Orthorhombic Cd4Fe4CO from first principles

This crystal was modelled from Mn4Fe4CO (Pmmm; itself made from Mn4N by substitution) by replacing Mn by Cd.

VASP relaxed the cell in PBEsol, with PBE PAW potentials (C, O, Fe, Cd), a 520 eV cutoff, Gaussian smearing of 0.1 eV.

Computing times, on virtual CPUs of a shared server
Method | k-points | One run
PBEsol (VASP) | 9×9×5 | 4.3 min on 16 CPUs
One run is the wall time to compute the 10-atom cell from scratch, at fixed geometry with those k-points, plus any analysis of its bands, orbitals and charges, which differs between methods.

A machine-learned potential finds that this structure, once disturbed, distorts and gains at least 817 meV per atom. The density of states is a broadened average over interpolated bands, and can be 20% or more from the value at the Fermi level itself. The formation energy's elemental references include diamond-cubic C. The spins were started parallel, and another order may lie lower.

The crystal is orthorhombic (Pmmm). Its primitive cell in POSCAR format:
Cd4Fe4CO
1.0
4.1132 0 0
0 4.0607 0
0 0 9.1935
C O Cd Fe
1 1 4 4
Direct
0.5 0.5 0
0.5 0.5 0.5
0 0.5 0
0.5 0.5 0.7545
0.5 0 0.5
0.5 0.5 0.2455
0 0 0.7287
0.5 0 0
0 0 0.2713
0 0.5 0.5

Formation energy (eV/atom): PBEsol gives 0.698
Spin moment per atom (μB): PBEsol gives 1.05
Volume per atom (Å³): PBEsol gives 15.36
Density of states at E_F (states/eV per atom): PBEsol gives 0.88

It has no band gap in PBEsol, and the states at the Fermi level are mainly Fe d. The machine-learned potential SevenNet-l3i5 has no result, as it relaxes the crystal to another structure.

In PBEsol it is unstable against its elements.